Trigonal Ga8PAs3Sb4 from first principles

This crystal was derived from Al8PAs3Sb4 (R3m; itself made from AlAs by substitution) by replacing Al by Ga.

Our DFT code relaxed the cell in r2SCAN, with our DFT code's soft PAW datasets, plane waves to 500 eV, Gaussian smearing of 0.02 eV. A copy was also relaxed with PBEsol (our DFT code).

Computing times, on virtual CPUs of a shared AMD EPYC server
Method | k-points | One run
r2SCAN (our DFT code) | 7×7×7 | 3 min on 2 CPUs
PBEsol (our DFT code) | 7×7×7 | 1.9 min on 2 CPUs
MS0 (VASP) | 7×7×7 | not given
HISS+SOC (our DFT code) | 4×4×4 | 5.8 min on 16 CPUs
One run is the wall time to compute the 16-atom cell from scratch, at fixed geometry with those k-points, plus any analysis of its bands, orbitals and charges, which differs between methods.

The formation energy's elemental references include orthorhombic P. For the thermal conductivity, force constants were fitted to randomly displaced supercells, with k-meshes of their own, for the phonons' Boltzmann equation with three-phonon, four-phonon and isotope scattering. The crystal is perfect, ordered and at its 0 K volume, and conduction and scattering by electrons are left out. With r2SCAN or PBEsol, half of about 90 measured crystals came within a fifth and nine in ten within a factor of 2, not counting the softest and most anharmonic, for which no value is given. Where a gap was too narrow for Born charges, long-range dipole forces are left out, which in tests changed a value by up to about 10%. A random alloy can conduct several times less than an ordered one, and tens of times less if its masses differ widely. A learned potential lacks long-range dipole forces, and is typically 10 to 25% from DFT.

The crystal is trigonal (R3m). Its primitive cell in POSCAR format:
Ga8PAs3Sb4
1.0
-2.08 3.6026 0
2.08 3.6026 0
-2.08 -1.2009 -27.1472
Ga P As Sb
8 1 3 4
Direct
0.0024 0.9951 0.9927
0.3803 0.2395 0.8592
0.7532 0.4937 0.7405
0.1259 0.7481 0.6222
0.4966 0.0067 0.5101
0.8694 0.2611 0.3917
0.2471 0.5059 0.2588
0.6248 0.7505 0.1257
0.4676 0.0648 0.5973
0.7229 0.5542 0.8313
0.0957 0.8086 0.7129
0.8394 0.3212 0.4818
0.3476 0.3048 0.9571
0.2147 0.5705 0.3558
0.5924 0.8153 0.2229
0.97 0.06 0.09

Property | r2SCAN | PBEsol
Formation energy (eV/atom) | −0.303 | −0.185
Volume per atom (Å³) | 25.43 | 25.23
Mean lattice thermal conductivity at 300 K (W/(m K)) | 17.6 | 14.1
Bulk modulus (GPa) | n/a | 60

It has no band gap in r2SCAN.

At 0 K, r2SCAN finds no imaginary vibration at the zone centre.